Computed properties of WRuCuAl5 (P4/mmm)

This crystal was modelled from WMoCuAl5 (P4/mmm; itself made from Mo2CuAl5 by substitution) by replacing Mo by Ru.

Method
PBEsol: plane-wave DFT (our DFT code), gave the structure
r2SCAN: meta-GGA DFT (our DFT code), relaxed for itself
PBE: plane-wave DFT (GPAW), relaxed for itself

Computing times, on virtual CPUs of a shared Intel Xeon (Granite Rapids) server
Method | k-points | One run
PBEsol (our DFT code) | 11×11×5 | 38 s on 1 CPU
PBE (GPAW) | 11×11×5 | not given
r2SCAN (our DFT code) | 11×11×5 | 40 s on 1 CPU
One run is the wall time to compute the 8-atom cell from scratch, at fixed geometry with those k-points, plus any analysis of its bands, orbitals and charges, which differs between methods.

Structure
The crystal is tetragonal (P4/mmm). Its primitive cell in fractional coordinates:
a, b, c = 3.793, 3.793, 7.796 Å; α, β, γ = 90°, 90°, 90°
Al 0 0.5 0.2731
Al 0.5 0 0.7269
Al 0.5 0 0.2731
Al 0 0.5 0.7269
Al 0.5 0.5 0
Cu 0 0 0.5
Ru 0.5 0.5 0.5
W 0 0 0

Properties
Property | PBEsol | r2SCAN | PBE
Formation energy (eV/atom) | −0.301 | −0.347 | −0.294
Volume per atom (Å³) | 14.02 | 14.07 | 14.42
Bulk modulus (GPa) | 164 | 167 | n/a
Shear modulus (GPa) | 101 | 108 | n/a
Debye temperature from elasticity (K) | 514 | 533 | n/a
Highest TO phonon at Γ (cm⁻¹) | 389 | 395 | n/a

It has no band gap in PBEsol.

Stability
At 0 K, PBEsol finds no imaginary vibration at the zone centre.